Relaxed structures: La3Au4Sn2

Films of La3Au4Sn2 with (010) faces were cut to different thicknesses. Each has the bulk's composition, and bare surfaces. Indices refer to the conventional cell of the ordered crystal (C2/m). The in-plane lattice was held at the bulk's, and all atoms relaxed.

La3Au4Sn2 (C2/m), relaxed in PBEsol:
{"group": "C2/m", "cell": {"a": 11.284, "b": 4.695, "c": 9.098, "beta": 114.02}, "sites": [["Au", "4i", 0.0846, 0, 0.4199], ["Au", "4i", 0.2165, 0.5, 0.0532], ["La", "2a", 0, 0, 0], ["La", "4i", 0.1459, 0.5, 0.6842], ["Sn", "4i", 0.1406, 0.5, 0.3033]]}

The (010) surface of La3Au4Sn2 (C2/m), 4.7 Å film, relaxed in r2SCAN:
18
Lattice="11.5606 -0.0257 0 -3.7627 8.4086 0 0 0 15.3473" pbc="T T F"
Sn 9.103 1.437 6.106
Sn -1.305 6.946 6.106
Au 2.357 1.576 6.287
Au 5.441 6.807 6.287
La 0.072 3.841 6.682
La 7.726 4.542 6.682
Au 6.178 1.402 6.757
Au 1.619 6.981 6.757
La 3.899 4.191 7.539
La 0 0 7.808
Au 9.281 2.764 8.591
Au -1.483 5.619 8.591
La 3.827 0.351 8.666
La 3.971 8.032 8.666
Au 1.542 2.615 9.06
Au 6.256 5.768 9.06
Sn 6.356 2.729 9.242
Sn 1.442 5.654 9.242

The (010) surface of La3Au4Sn2 (C2/m), 4.7 Å film, relaxed in PBEsol (doubtful: this method may have relaxed the cell to another structure than the given one):
18
Lattice="11.2479 -0.0003 0 -3.6426 8.3366 0 0 0 15.3473" pbc="T T F"
Sn 8.355 1.223 6.013
Sn -0.75 7.114 6.013
Au 2.747 1.703 6.506
La 0.315 4.012 6.462
La 7.29 4.324 6.462
Au 4.858 6.633 6.506
Au 5.675 1.466 7.113
Au 1.931 6.871 7.113
La 0 0 7.219
La 3.803 4.168 8.128
Au 9.376 2.702 8.234
Au -1.77 5.634 8.234
Au 1.055 2.465 8.842
Au 6.55 5.871 8.842
La 3.487 0.156 8.886
La 4.118 8.18 8.886
Sn 6.695 2.945 9.334
Sn 0.91 5.391 9.334

The (010) surface of La3Au4Sn2 (C2/m), 7.0 Å film, relaxed in r2SCAN:
27
Lattice="11.5606 -0.0257 0 -3.7627 8.4086 0 0 0 17.6947" pbc="T T F"
Sn 9.264 1.476 6.141
Sn -1.466 6.907 6.141
Au 6.439 1.305 6.531
Au 1.359 7.078 6.531
Au 1.86 1.165 6.632
Au 5.938 7.218 6.632
La 3.899 4.191 6.707
La -0.062 3.937 6.75
La 7.86 4.446 6.75
La 0 0 8.847
La 3.806 0.15 8.847
Sn 5.805 2.729 8.847
Au 9.475 2.666 8.847
Au 2.047 2.853 8.847
Au 5.751 5.53 8.847
Au -1.677 5.716 8.847
Sn 1.993 5.654 8.847
La 3.992 8.233 8.847
La -0.062 3.937 10.945
La 7.86 4.446 10.945
La 3.899 4.191 10.988
Au 1.86 1.165 11.062
Au 5.938 7.218 11.062
Au 6.439 1.305 11.163
Au 1.359 7.078 11.163
Sn 9.264 1.476 11.554
Sn -1.466 6.907 11.554

The (010) surface of La3Au4Sn2 (C2/m), 7.0 Å film, relaxed in PBEsol:
27
Lattice="11.2479 -0.0003 0 -3.6426 8.3366 0 0 0 17.6947" pbc="T T F"
Sn 9.005 1.471 6.168
Sn -1.399 6.865 6.168
Au 6.192 1.313 6.538
Au 1.413 7.024 6.538
Au 1.81 1.187 6.643
Au 5.795 7.149 6.643
La 3.803 4.168 6.67
La -0.05 3.884 6.759
La 7.655 4.452 6.759
La 0 0 8.847
La 3.723 0.162 8.847
Sn 5.685 2.735 8.847
Au 9.177 2.674 8.847
Au 2.063 2.843 8.847
Au 5.542 5.493 8.847
Sn 1.921 5.601 8.847
Au -1.572 5.662 8.847
La 3.883 8.174 8.847
La -0.05 3.884 10.936
La 7.655 4.452 10.936
La 3.803 4.168 11.024
Au 1.81 1.187 11.052
Au 5.795 7.149 11.052
Au 6.192 1.313 11.157
Au 1.413 7.024 11.157
Sn 9.005 1.471 11.527
Sn -1.399 6.865 11.527

The (010) surface of La3Au4Sn2 (C2/m), 9.4 Å film, relaxed in r2SCAN:
36
Lattice="11.5606 -0.0257 0 -3.7627 8.4086 0 0 0 20.042" pbc="T T F"
Sn 9.246 1.463 6.16
Sn -1.449 6.92 6.16
Au 6.478 1.229 6.619
Au 2.019 1.26 6.588
Au 5.779 7.123 6.588
Au 1.32 7.154 6.619
La 3.899 4.191 6.672
La -0.023 3.933 6.798
La 7.821 4.45 6.798
La 0 0 8.568
Sn 5.664 2.734 8.831
Au 9.553 2.727 8.781
Sn 2.134 5.649 8.831
Au -1.755 5.656 8.781
Au 2.192 2.864 8.89
Au 5.606 5.519 8.89
La 3.78 0.08 8.96
La 4.018 8.303 8.96
La 0.119 4.111 11.082
La 7.678 4.272 11.082
Au 1.707 1.327 11.152
Sn 9.796 1.432 11.211
Sn -1.998 6.951 11.211
Au 6.091 7.056 11.152
Au 5.907 1.438 11.261
Au 1.891 6.944 11.261
La 3.899 4.191 11.474
La 3.922 0.258 13.244
La 3.876 8.125 13.244
La 0 0 13.37
Au 8.981 2.937 13.423
Au -1.183 5.446 13.423
Au 1.88 2.932 13.454
Au 5.918 5.451 13.454
Sn 6.213 2.702 13.882
Sn 1.585 5.681 13.882

The (010) surface of La3Au4Sn2 (C2/m), 9.4 Å film, relaxed in PBEsol:
36
Lattice="11.2479 -0.0003 0 -3.6426 8.3366 0 0 0 20.042" pbc="T T F"
Sn 8.962 1.48 6.176
Sn -1.356 6.856 6.176
Au 2.024 1.259 6.62
Au 6.204 1.292 6.644
La 3.803 4.168 6.605
Au 1.402 7.044 6.644
Au 5.581 7.078 6.62
La 0.032 3.877 6.835
La 7.574 4.459 6.835
La 0 0 8.529
Au 9.265 2.737 8.774
Au -1.66 5.599 8.774
Sn 5.453 2.738 8.869
Au 2.25 2.843 8.917
Au 5.355 5.493 8.917
Sn 2.152 5.598 8.869
La 3.685 0.05 8.979
La 3.921 8.286 8.979
Au 1.552 1.325 11.125
La 0.118 4.118 11.063
La 7.487 4.218 11.063
Au 6.053 7.011 11.125
Sn 9.598 1.43 11.173
Sn -1.992 6.907 11.173
Au 5.786 1.431 11.268
Au 1.82 6.906 11.268
La 3.803 4.168 11.513
La 3.771 0.291 13.207
La 3.834 8.045 13.207
La 0 0 13.437
Au 1.779 2.91 13.422
Au 8.847 2.876 13.398
Au 5.827 5.427 13.422
Au -1.242 5.461 13.398
Sn 6.089 2.688 13.866
Sn 1.516 5.648 13.866
